Relaxed structures: InGaAl2O6

A uniaxial stress strained InGaAl2O6 along [0001]. Positive strain is tensile. The atoms and the rest of the lattice relaxed, so that the only stress is the imposed one.

InGaAl2O6 (R3), -1.6% uniaxial strain along [0001], relaxed in PBE (VASP):
{"group": "R3", "cell": {"a": 5.071, "c": 13.517}, "sites": [["Al", "3a", 0, 0, 0.3475], ["Al", "3a", 0, 0, 0.6519], ["Ga", "3a", 0, 0, 0.861], ["In", "3a", 0, 0, 0.1332], ["O", "9b", 0.0035, 0.6896, 0.2563], ["O", "9b", 0.0636, 0.3547, 0.4124]]}

InGaAl2O6 (R3), -0.8% uniaxial strain along [0001], relaxed in PBE (VASP):
{"group": "R3", "cell": {"a": 5.062, "c": 13.627}, "sites": [["Al", "3a", 0, 0, 0.3477], ["Al", "3a", 0, 0, 0.6527], ["Ga", "3a", 0, 0, 0.1391], ["In", "3a", 0, 0, 0.8662], ["O", "9b", 0.0212, 0.3966, 0.9211], ["O", "9b", 0.023, 0.6705, 0.4103]]}

InGaAl2O6 (R3), +0.8% uniaxial strain along [0001], relaxed in PBE (VASP):
{"group": "R3", "cell": {"a": 5.046, "c": 13.847}, "sites": [["Al", "3a", 0, 0, 0.3467], ["Al", "3a", 0, 0, 0.6532], ["Ga", "3a", 0, 0, 0.861], ["In", "3a", 0, 0, 0.135], ["O", "9b", 0.0044, 0.6897, 0.2563], ["O", "9b", 0.0626, 0.3541, 0.4117]]}

InGaAl2O6 (R3), +1.6% uniaxial strain along [0001], relaxed in PBE (VASP):
{"group": "R3", "cell": {"a": 5.038, "c": 13.956}, "sites": [["Al", "3a", 0, 0, 0.3465], ["Al", "3a", 0, 0, 0.6536], ["Ga", "3a", 0, 0, 0.8611], ["In", "3a", 0, 0, 0.1355], ["O", "9b", 0.0047, 0.6898, 0.2563], ["O", "9b", 0.0622, 0.3539, 0.4114]]}

InGaAl2O6 (R3), +1.6% uniaxial strain along [0001], other dimensions held, relaxed in PBE (VASP):
{"group": "R3", "cell": {"a": 5.054, "c": 13.956}, "sites": [["Al", "3a", 0, 0, 0.3466], ["Al", "3a", 0, 0, 0.6536], ["Ga", "3a", 0, 0, 0.8614], ["In", "3a", 0, 0, 0.1354], ["O", "9b", 0.0046, 0.6898, 0.2563], ["O", "9b", 0.062, 0.354, 0.4114]]}
